Monoclinic Ta2W2Ti from first principles

Ta2W2Ti was derived from Ta2W2Mo (C2/m; itself made from W by substitution) by replacing Mo by Ti.

We optimised the atoms and lattice with plane-wave r2SCAN, keeping the symmetry. For comparison we relaxed it with the hybrid HSE06, PBEsol and the hybrid HSE03+SOC.

Computing times, on virtual CPUs of a shared AMD EPYC server
Method | k-points | One run
r2SCAN | 8×8×13 | 1.7 min on 1 CPU
PBEsol | 8×8×13 | 52 s on 1 CPU
r2SCAN+SOC | 8×8×13 | 81 s on 2 CPUs
HSE03+SOC | 7×7×11 | 2.2 min on 16 CPUs
HSE06 | 7×7×11 | 43 s on 6 CPUs
PBEsol+DMFT (w2dynamics) | 12×8×8 | not given
One run is the wall time to compute the 5-atom cell from scratch, at fixed geometry with those k-points, plus any analysis of its bands, orbitals and charges, which differs between methods. DMFT's k-points and times are for primitive cells, which can have fewer atoms, and one run covers its bands and all the iterations of its loop.

HSE06 tends to make a metal's bands too wide and its moments too large, so a GGA is often nearer to measurement. HSE03+SOC tends to make a metal's bands too wide and its moments too large, so a GGA is often nearer to measurement. HSE03 is the screened hybrid HSE with about the range that was first printed for it, which is shorter than HSE06's. The density of states is a broadened average over interpolated bands, and can be 20% or more from the value at the Fermi level itself.

Monoclinic, C2/m (No. 12), with a = 13.343 Å, b = 4.541 Å, c = 2.796 Å, β = 97.5°
Ti 2c (0, 0, 1/2)
Ta 4i (0.3980, 0, 0.082)
W 4i (0.2013, 0, 0.308)

Property | r2SCAN | HSE06 | PBEsol | HSE03+SOC
Formation energy (eV/atom) | −0.008 | 0.004 | −0.018 | n/a
Volume per atom (Å³) | 16.80 | 16.77 | 16.46 | 16.81
Bulk modulus (GPa) | n/a | n/a | 226 | n/a
Density of states at E_F (states/eV per atom) | 0.97 | 0.73 | 1.04 | 0.80
Shear modulus (GPa) | n/a | n/a | 79 | n/a
Debye temperature from elasticity (K) | n/a | n/a | 295 | n/a
Highest phonon at Γ (cm⁻¹) | 221 | 221 | 224 | n/a

It has no band gap in r2SCAN, and the states at the Fermi level are mainly Ta d, Ti d and W d. It has none in HSE03+SOC or HSE06 either. The machine-learned potential PET-MAD-S 1.6 disagrees on the shear modulus, giving 55 GPa. Dynamical mean-field theory (PBEsol+DMFT in w2dynamics; U = 3.7 eV and J = 0.57 eV on Ti d) describes the paramagnet at 600 K. Such results depend on U and J. The paramagnet is a Fermi liquid. It has a mass enhancement of 1.1 and no large unscreened d moment.

At 0 K, r2SCAN finds no imaginary vibration at the zone centre.